Ag2Nb8O21 (C2/m)

This crystal was derived from Ag2Ta8O21 (C2/m; itself made from Cu2Nb8O21 by substitution) by replacing Ta by Nb.

VASP relaxed the cell in r2SCAN, with PBE PAW potentials (O, Nb_sv, Ag), a 520 eV cutoff, Gaussian smearing of 0.1 eV. That geometry also served for the hybrid HSE06@PBE (GPAW). A copy was also relaxed with PBEsol (VASP).

Computing times, on virtual CPUs of a shared AMD EPYC server
Method | k-points | One run
r2SCAN (VASP) | 6×6×3 | not given
PBEsol (VASP) | 6×6×3 | not given
LAK (VASP) | 6×6×3 | not given
HSE06@PBE (GPAW) | 3×3×2 | 11 min on 16 CPUs
One run is the wall time to compute the 31-atom cell from scratch, at fixed geometry with those k-points, plus any analysis of its bands, orbitals and charges, which differs between methods.

data_Ag2Nb8O21
_symmetry_space_group_name_H-M 'C2/m'
_symmetry_Int_Tables_number 12
_cell_length_a 10.604
_cell_length_b 6.508
_cell_length_c 10.354
_cell_angle_alpha 90
_cell_angle_beta 100.04
_cell_angle_gamma 90
loop_
_atom_site_label
_atom_site_fract_x
_atom_site_fract_y
_atom_site_fract_z
O1 0.0557 0 0.3764
O2 0.4005 0 0.3752
O3 0 0 0
O4 0.3405 0.3177 0.1861
O5 0.2289 0.3214 0.3941
O6 0.6629 0 0.0123
O7 0.2004 0 0.2183
O8 0.0447 0.3153 0.1875
Ag1 0 0.2513 0.5
Nb1 0.2423 0 0.4317
Nb2 0.6971 0 0.2286
Nb3 0.0012 0 0.8187
Nb4 0.3764 0 0.1616

At 0 K, the machine-learned potential SevenNet-l3i5 finds no imaginary vibration at the zone centre.

Band gap (eV): r2SCAN gives 2.01, HSE06@PBE gives 3.73, PBEsol gives 1.70
Formation energy (eV/atom): r2SCAN gives −2.664, PBEsol gives −2.499
Volume per atom (Å³): r2SCAN gives 11.35, PBEsol gives 11.19
Harmonic-mean electron mass (m_e): r2SCAN gives 1.656, PBEsol gives 1.473

In r2SCAN the gap is nearly direct; the valence edge is mainly Ag d and O p; the conduction edge is mainly Nb d.